Crystal record: InAl3BAs5 (Cm)

InAl3BAs5 was modelled from GaAl3BN5 (Cm; itself made from AlN by substitution) by replacing Ga by In, then replacing N by As.

VASP relaxed the cell in HSE06, with PBE PAW potentials (B, Al, As, In_d), a 520 eV cutoff, Gaussian smearing of 0.02 eV, 25% exact exchange screened at 0.2 1/Å, and energies, forces and stresses corrected to twice the k-points along each axis by r2SCAN's change. That geometry also served for G0W0@HSE06 (VASP).

Computing times, on virtual CPUs of a shared Intel Xeon server
Method | k-points | One run
HSE06 (VASP) | 4×4×4 | 11 min on 16 CPUs
r2SCAN (VASP) | 7×7×7 | 6.4 min on 2 CPUs
SCAN (VASP) | 7×7×7 | 13 min on 2 CPUs
r2SCANh (VASP) | 4×4×4 | 3.4 min on 16 CPUs
G0W0@HSE06 (VASP) | 3×3×3 | 50 min on 16 CPUs
evGW0@r2SCAN (VASP) | 3×3×3 | 29 min on 16 CPUs
One run is the wall time to compute the 10-atom cell from scratch, at fixed geometry with those k-points, plus any analysis of its bands, orbitals and charges, which differs between methods. Semilocal runs correct the energies, forces and stresses of HSE06 (VASP) for a coarse k-mesh, and a single run's time leaves them out.

The G0W0@HSE06 gap is rough, as its basis and k-mesh aren't fully converged. The HSE06 k-mesh is coarse, which can put its gap about 0.05 eV off.

Monoclinic, Cm (No. 8), with a = 13.009 Å, b = 3.918 Å, c = 9.694 Å, β = 118.5°
B 2a (0.2022, 0, 0.802)
As 2a (0.5902, 0, 0.138), 2a (0.2183, 0, 0.599), 2a (0.7844, 0, 0.923), 2a (0.3822, 0, 0.342), 2a (0.0261, 0, 0.753)
Al 2a (0.9924, 0, 0.984), 2a (0.7901, 0, 0.182), 2a (0.4118, 0, 0.611)
In 2a (0.6024, 0, 0.415)

Method | Band gap (eV) | Formation energy (eV/atom) | Volume per atom (Å³) | Harmonic-mean electron mass (m_e)
HSE06 | 1.39 | −0.360 | 21.72 | 0.401
G0W0@HSE06 | 1.61 | n/a | n/a | n/a

In HSE06 the gap is indirect; the valence edge is mainly As p. The self-consistent evGW0@r2SCAN in the program VASP gives a band gap of 1.47 eV. PBEsol in the program VASP disagrees on the band gap, giving 0.61 eV. vdW-DF3-opt1 typically makes a semiconductor's gap 1.2 eV too narrow. VdW-DF3-opt1 in the program Quantum ESPRESSO disagrees on the band gap, giving 0.67 eV.

At 0 K, the machine-learned potential MACE-MPA-0 finds no imaginary vibration in a supercell of 80 atoms.